Relaxed structures: Mg2Mn3AlSe8

In Mg2Mn3AlSe8, every Se atom was replaced by S or Te. Each began in the structure of Mg2Mn3AlSe8, and the atoms and the lattice relaxed within its symmetry.

Mg2Mn3AlS8 (R-3m), spin-polarized, relaxed in PBEsol (VASP):
{"group": "R-3m", "cell": {"a": 6.964, "c": 17.484}, "sites": [["Al", "3b", 0, 0, 0.5], ["Mg", "6c", 0, 0, 0.1266], ["Mn", "9e", 0, 0.5, 0], ["S", "6c", 0, 0, 0.265], ["S", "18h", 0.0346, 0.5173, 0.2571]]}

Mg2Mn3AlS8 (R-3m), held on the lattice of Mg2Mn3AlSe8, spin-polarized, relaxed in PBEsol (VASP):
{"group": "R-3m", "cell": {"a": 7.563, "c": 18.556}, "sites": [["Al", "3b", 0, 0, 0.5], ["Mg", "6c", 0, 0, 0.1262], ["Mn", "9e", 0, 0.5, 0], ["S", "6c", 0, 0, 0.2648], ["S", "18h", 0.0396, 0.5198, 0.2537]]}
